Crystal record: Ga2BNSb2 (Imm2)

Ga2BNSb2 was built from Ga2AlPSb2 (Imm2; itself made from GaSb by substitution) by replacing P by N, then replacing Al by B.

How was it computed?
Structure relaxed by r2SCAN in a DFT program. Relaxed separately: the hybrid HSE06 and PBEsol.

Computing times, on virtual CPUs of a shared AMD EPYC server
Method | k-points | One run
r2SCAN | 10×10×10 | 2 min on 1 CPU
PBEsol | 10×10×10 | 70 s on 1 CPU
HSE06 | 8×8×8 | 88 s on 6 CPUs
One run is the wall time to compute the 6-atom cell from scratch, at fixed geometry with those k-points, plus any analysis of its bands, orbitals and charges, which differs between methods.

The cell's proportions changed by 57% as it relaxed. A machine-learned potential finds that this structure, once disturbed, distorts and gains at least 120 meV per atom. HSE06 tends to make a metal's bands too wide and its moments too large, so a GGA is often nearer to measurement. The density of states is a broadened average over interpolated bands, and can be 20% or more from the value at the Fermi level itself.

What does the calculation predict?
Property | Method and value
Formation energy (eV/atom) | r2SCAN gives 0.143, HSE06 gives 0.179, PBEsol gives 0.086
Volume per atom (Å³) | r2SCAN gives 18.43, HSE06 gives 19.01, PBEsol gives 17.91
Density of states at E_F (states/eV per atom) | r2SCAN gives 0.36, HSE06 gives 0.32, PBEsol gives 0.40
Highest phonon at Γ (cm⁻¹) | r2SCAN gives 862, HSE06 gives 983, PBEsol gives 898

It has no band gap in r2SCAN. It has none in HSE06 either.

What is known of its stability?
At 0 K, r2SCAN finds no imaginary vibration at the zone centre, though PBEsol finds it unstable against strain. In r2SCAN it is unstable against its elements.

Where are the atoms?
data_Ga2BNSb2
_symmetry_space_group_name_H-M 'Imm2'
_symmetry_Int_Tables_number 44
_cell_length_a 2.771
_cell_length_b 13.338
_cell_length_c 5.984
_cell_angle_alpha 90
_cell_angle_beta 90
_cell_angle_gamma 90
loop_
_atom_site_label
_atom_site_fract_x
_atom_site_fract_y
_atom_site_fract_z
B1 0 0 0.1009
N1 0.5 0 0.2178
Ga1 0 0.3583 0.881
Sb1 0 0.1385 0.8346